Computed properties of In4GaAs2P3 (I-4m2)

In4GaAs2P3 was built from In4GaAs2Sb3 (I-4m2; itself made from InSb by substitution) by replacing Sb by P.

How was it computed?
Structure relaxed by PBE in a DFT program. Also run on that structure: the hybrid HSE06. Relaxed separately: the machine-learned potential SevenNet-0 and r2SCAN.

Computing times, on virtual CPUs of a shared Intel Xeon (Granite Rapids) server
Method | k-points | One run
PBE | 7×7×7 | 3.5 min on 1 CPU
r2SCAN | 7×7×7 | 2.4 min on 1 CPU
HSE06 | 4×4×4 | 5.7 min on 2 CPUs
SevenNet-0 | n/a | under 1 s on 1 CPU
One run is the wall time to compute the 10-atom cell from scratch, at fixed geometry with those k-points, plus any analysis of its bands, orbitals and charges, which differs between methods.

The formation energy's elemental references include orthorhombic P.

What does the calculation predict?
Property | Method and value
Band gap (eV) | PBE gives 0.08, HSE06 gives 0.82, r2SCAN gives 0.69
Formation energy (eV/atom) | PBE gives −0.256, SevenNet-0 gives −0.242, r2SCAN gives −0.386
Volume per atom (Å³) | PBE gives 26.50, SevenNet-0 gives 26.44, r2SCAN gives 25.67
Bulk modulus (GPa) | SevenNet-0 gives 55
Harmonic-mean electron mass (m_e) | r2SCAN gives 0.052
Harmonic-mean hole mass (m_e) | r2SCAN gives 0.12

The PBE gap is so narrow that the bands may be crossed or inverted.

What is known of its stability?
At 0 K, PBE finds no imaginary vibration at the zone centre.

Where are the atoms?
The crystal is tetragonal (I-4m2). Its primitive cell in POSCAR format:
In4GaAs2P3
1.0
0 -4.2134 0
-4.2134 0 0
2.1067 -2.1067 -14.9291
Ga As In P
1 2 4 3
Direct
0.5 0.5 0
0.0462 0.4538 0.9076
0.4538 0.0462 0.0924
0.8998 0.1002 0.2003
0.2999 0.7001 0.4002
0.7001 0.2999 0.5998
0.1002 0.8998 0.7997
0.25 0.25 0.5
0.6501 0.8499 0.6998
0.8499 0.6501 0.3002

Ga has 4 As at 2.52 Å.